Relaxed structures: IrNiSn4

Films of IrNiSn4 with (101) faces were cut to different thicknesses. Each has the bulk's composition, and bare surfaces. Indices refer to the conventional cell of the ordered crystal (P4/mmm). On the cubic axes of the simpler crystal in which Ni and Ir aren't told apart, (101) is of the type {111}. The in-plane lattice was held at the bulk's, and all atoms relaxed.

IrNiSn4 (P4/mmm), relaxed in PBEsol:
{"group": "P4/mmm", "cell": {"a": 4.439, "c": 6.246}, "sites": [["Ir", "1d", 0.5, 0.5, 0.5], ["Ni", "1a", 0, 0, 0], ["Sn", "4i", 0, 0.5, 0.2437]]}

IrNiSn4 (P4/mmm), relaxed in r2SCAN+rVV10:
{"group": "P4/mmm", "cell": {"a": 4.438, "c": 6.241}, "sites": [["Ir", "1d", 0.5, 0.5, 0.5], ["Ni", "1a", 0, 0, 0], ["Sn", "4i", 0, 0.5, 0.2438]]}

The (101) surface of IrNiSn4 (P4/mmm), 3.6 Å film, relaxed in r2SCAN:
6
Lattice="7.6888 0 0 0 4.4554 0 0 0 14.8551" pbc="T T F"
Sn 7.625 0 6.635
Sn 3.838 2.228 6.611
Ni 5.097 0 7.428
Ir 1.253 2.228 7.428
Sn 2.569 0 8.22
Sn 6.357 2.228 8.244

The (101) surface of IrNiSn4 (P4/mmm), 3.6 Å film, relaxed in PBEsol:
6
Lattice="7.6624 0 0 0 4.439 0 0 0 14.8551" pbc="T T F"
Sn 7.596 0 6.635
Sn 3.827 2.219 6.609
Ni 5.08 0 7.428
Ir 1.249 2.219 7.428
Sn 2.564 0 8.22
Sn 6.333 2.219 8.246

The (101) surface of IrNiSn4 (P4/mmm), 3.6 Å film, relaxed in r2SCAN+rVV10:
6
Lattice="7.6577 0 0 0 4.4377 0 0 0 14.8551" pbc="T T F"
Sn 7.592 0 6.631
Sn 3.825 2.219 6.605
Ni 5.077 0 7.428
Ir 1.248 2.219 7.428
Sn 2.562 0 8.224
Sn 6.329 2.219 8.25

The (101) surface of IrNiSn4 (P4/mmm), 7.2 Å film, relaxed in r2SCAN:
12
Lattice="7.6888 0 0 0 4.4554 0 0 0 18.4732" pbc="T T F"
Sn 3.833 2.228 6.516
Sn 7.624 0 6.565
Ni 5.107 0 7.514
Ir 1.252 2.228 7.471
Sn 2.584 0 8.291
Sn 6.326 2.228 8.304
Sn 5.02 0 10.182
Sn 1.277 2.228 10.169
Ni 2.497 0 10.96
Ir 6.351 2.228 11.002
Sn 7.669 0 11.908
Sn 3.771 2.228 11.957

The (101) surface of IrNiSn4 (P4/mmm), 7.2 Å film, relaxed in PBEsol:
12
Lattice="7.6624 0 0 0 4.439 0 0 0 18.4732" pbc="T T F"
Sn 3.823 2.219 6.531
Sn 7.593 0 6.575
Ni 5.088 0 7.513
Ir 1.246 2.219 7.463
Sn 2.574 0 8.3
Sn 6.304 2.219 8.314
Sn 5.004 0 10.173
Sn 1.274 2.219 10.159
Ni 2.489 0 10.96
Ir 6.332 2.219 11.01
Sn 7.647 0 11.898
Sn 3.755 2.219 11.943

The (101) surface of IrNiSn4 (P4/mmm), 7.2 Å film, relaxed in r2SCAN+rVV10:
12
Lattice="7.6577 0 0 0 4.4377 0 0 0 18.4732" pbc="T T F"
Sn 3.82 2.219 6.521
Sn 7.589 0 6.568
Ni 5.085 0 7.513
Ir 1.246 2.219 7.47
Sn 2.573 0 8.299
Sn 6.3 2.219 8.31
Sn 5 0 10.174
Sn 1.273 2.219 10.163
Ni 2.488 0 10.96
Ir 6.327 2.219 11.003
Sn 7.641 0 11.906
Sn 3.753 2.219 11.952

The (101) surface of IrNiSn4 (P4/mmm), 10.9 Å film, relaxed in r2SCAN:
18
Lattice="7.6888 0 0 0 4.4554 0 0 0 22.0913" pbc="T T F"
Sn 7.627 0 6.537
Sn 3.808 2.228 6.494
Ni 5.07 0 7.472
Ir 1.228 2.228 7.453
Sn 2.566 0 8.311
Sn 6.299 2.228 8.271
Sn 5.044 0 10.129
Sn 1.252 2.228 10.133
Ni 2.506 0 11.046
Ir 6.351 2.228 11.046
Sn 7.657 0 11.963
Sn 3.76 2.228 11.958
Sn 2.446 0 13.78
Sn 6.402 2.228 13.82
Ni 7.631 0 14.619
Ir 3.785 2.228 14.639
Sn 5.074 0 15.554
Sn 1.205 2.228 15.598

The (101) surface of IrNiSn4 (P4/mmm), 10.9 Å film, relaxed in PBEsol:
18
Lattice="7.6624 0 0 0 4.439 0 0 0 22.0913" pbc="T T F"
Sn 3.796 2.219 6.517
Sn 7.593 0 6.554
Ni 5.05 0 7.478
Ir 1.222 2.219 7.455
Sn 2.554 0 8.327
Sn 6.277 2.219 8.286
Sn 5.024 0 10.13
Sn 1.249 2.219 10.137
Ni 2.498 0 11.046
Ir 6.329 2.219 11.046
Sn 7.634 0 11.961
Sn 3.746 2.219 11.955
Sn 2.441 0 13.765
Sn 6.38 2.219 13.805
Ni 7.607 0 14.613
Ir 3.773 2.219 14.636
Sn 5.064 0 15.537
Sn 1.199 2.219 15.574

The (101) surface of IrNiSn4 (P4/mmm), 10.9 Å film, relaxed in r2SCAN+rVV10:
18
Lattice="7.6577 0 0 0 4.4377 0 0 0 22.0913" pbc="T T F"
Sn 7.591 0 6.546
Sn 3.795 2.219 6.504
Ni 5.049 0 7.478
Ir 1.222 2.219 7.459
Sn 2.555 0 8.324
Sn 6.272 2.219 8.283
Sn 5.021 0 10.13
Sn 1.249 2.219 10.135
Ni 2.496 0 11.046
Ir 6.325 2.219 11.046
Sn 7.628 0 11.961
Sn 3.743 2.219 11.956
Sn 2.437 0 13.767
Sn 6.378 2.219 13.809
Ni 7.601 0 14.613
Ir 3.77 2.219 14.632
Sn 5.059 0 15.545
Sn 1.197 2.219 15.587

The (101) surface of IrNiSn4 (P4/mmm), 14.5 Å film, relaxed in r2SCAN:
24
Lattice="7.6888 0 0 0 4.4554 0 0 0 25.7093" pbc="T T F"
Sn 7.628 0 6.539
Sn 3.819 2.228 6.469
Ni 5.085 0 7.465
Ir 1.245 2.228 7.464
Sn 2.584 0 8.289
Sn 6.306 2.228 8.259
Sn 5.042 0 10.123
Sn 1.246 2.228 10.134
Ni 2.495 0 11.021
Ir 6.349 2.228 11.029
Sn 3.751 2.228 11.927
Sn 7.656 0 11.964
Sn 2.454 0 13.745
Sn 6.359 2.228 13.782
Ni 7.614 0 14.688
Ir 3.761 2.228 14.681
Sn 5.068 0 15.586
Sn 1.175 2.228 15.575
Sn 7.526 0 17.421
Sn 3.804 2.228 17.45
Ni 5.025 0 18.245
Ir 1.176 2.228 18.245
Sn 2.481 0 19.17
Sn 6.291 2.228 19.241

The (101) surface of IrNiSn4 (P4/mmm), 14.5 Å film, relaxed in PBEsol:
24
Lattice="7.6624 0 0 0 4.439 0 0 0 25.7093" pbc="T T F"
Sn 3.808 2.219 6.498
Sn 7.596 0 6.559
Ni 5.063 0 7.477
Ir 1.238 2.219 7.468
Sn 2.57 0 8.311
Sn 6.284 2.219 8.282
Sn 5.025 0 10.131
Sn 1.244 2.219 10.141
Ni 2.488 0 11.025
Ir 6.33 2.219 11.038
Sn 3.738 2.219 11.929
Sn 7.631 0 11.973
Sn 2.444 0 13.737
Sn 6.337 2.219 13.781
Ni 7.587 0 14.685
Ir 3.745 2.219 14.672
Sn 5.05 0 15.579
Sn 1.168 2.219 15.569
Sn 7.505 0 17.398
Sn 3.791 2.219 17.428
Ni 5.012 0 18.232
Ir 1.175 2.219 18.241
Sn 2.479 0 19.15
Sn 6.267 2.219 19.211

The (101) surface of IrNiSn4 (P4/mmm), 14.5 Å film, relaxed in r2SCAN+rVV10:
24
Lattice="7.6577 0 0 0 4.4377 0 0 0 25.7093" pbc="T T F"
Sn 3.806 2.219 6.485
Sn 7.593 0 6.554
Ni 5.063 0 7.477
Ir 1.239 2.219 7.474
Sn 2.572 0 8.309
Sn 6.278 2.219 8.277
Sn 5.02 0 10.131
Sn 1.243 2.219 10.141
Ni 2.485 0 11.026
Ir 6.324 2.219 11.035
Sn 3.734 2.219 11.93
Sn 7.626 0 11.971
Sn 2.443 0 13.739
Sn 6.335 2.219 13.779
Ni 7.584 0 14.684
Ir 3.745 2.219 14.674
Sn 5.049 0 15.578
Sn 1.168 2.219 15.568
Sn 7.497 0 17.4
Sn 3.79 2.219 17.432
Ni 5.006 0 18.233
Ir 1.172 2.219 18.235
Sn 2.476 0 19.156
Sn 6.263 2.219 19.224
